Crystal record: La2CoRhO6 (R-3)

The starting structure is a calculated one from the Alexandria database (agm002298840).

Method
The geometry is from r2SCAN (our DFT code, 500 eV cutoff) under symmetry constraints. Values from PBEsol (our DFT code) and the machine-learned potential PET-OMat-S follow a separate relaxation.

Computing times, on virtual CPUs of a shared AMD EPYC server
Method | k-points | One run
r2SCAN (our DFT code) | 8×8×8 | 85 s on 2 CPUs
r2SCAN (VASP) | 8×8×8 | not given
PBEsol (our DFT code) | 8×8×8 | 83 s on 1 CPU
r2SCAN+rVV10 (our DFT code) | 8×8×8 | 1.8 min on 1 CPU
HSE06 (our DFT code) | 8×8×8 | 73 s on 16 CPUs
HISS (our DFT code) | 4×4×4 | 1.7 min on 2 CPUs
PET-OMat-S | n/a | under 1 s on 1 CPU
PBEsol+DMFT (w2dynamics) | 8×8×8 | not given
One run is the wall time to compute the 10-atom cell from scratch, at fixed geometry with those k-points, plus any analysis of its bands, orbitals and charges, which differs between methods. DMFT's k-points and times are for primitive cells, which can have fewer atoms, and one run covers its bands and all the iterations of its loop.

r2SCAN often misses the gap of magnetic compounds like this one. The density of states is a broadened average over interpolated bands, and can be 20% or more from the value at the Fermi level itself. Bulk La2CoRhO6 was computed with parallel spins. At its relaxed geometry under PBEsol, one antiparallel start ends within 15 meV per magnetic atom, so the true order is left open. A review of the runs doubts the band gap and density of states from r2SCAN (our DFT code) and r2SCAN+rVV10 (our DFT code), as the run may have ended in a false, metastable or unconverged electronic or spin state.

Structure
The crystal is trigonal, R-3 (No. 148, hexagonal axes), with a = 5.624 Å, c = 13.276 Å. Its sites are O 18f (0.0906, 0.3312, 0.0833); Co 3a (0, 0, 0); Rh 3b (0, 0, 1/2); La 6c (0, 0, 0.2507).

Stability
At 0 K, PBEsol finds it unstable, with imaginary vibration at the zone centre (down to 25i cm⁻¹).

Properties
Property | r2SCAN | PBEsol | PET-OMat-S
Formation energy (eV/atom) | −2.445 | −2.214 | n/a
Spin moment per atom (μB) | 0.40 | 0.40 | n/a
Volume per atom (Å³) | 12.12 | 11.84 | 12.46
Bulk modulus (GPa) | n/a | n/a | 144
Density of states at E_F (states/eV per atom) | 0.52 | 0.68 | n/a
Highest phonon at Γ (cm⁻¹) | n/a | 593 | 543

It has no band gap in r2SCAN, and the states at the Fermi level are mainly Co d, Rh d and O p. Dynamical mean-field theory (PBEsol+DMFT in w2dynamics; U = 8.1 eV and J = 0.88 eV on Co d; U = 4.5 eV and J = 0.67 eV on Rh d; a static U of 8 eV on O p; no 4f states) describes the paramagnet at 600 K. Such results depend on U and J, and a gap is typically 0.6 eV off. The paramagnet is an insulator, whose states are 89% Co and Rh d just below the gap and 70% just above. It has a gap of about 2.2 eV and unscreened d moments of up to 3.7 μB.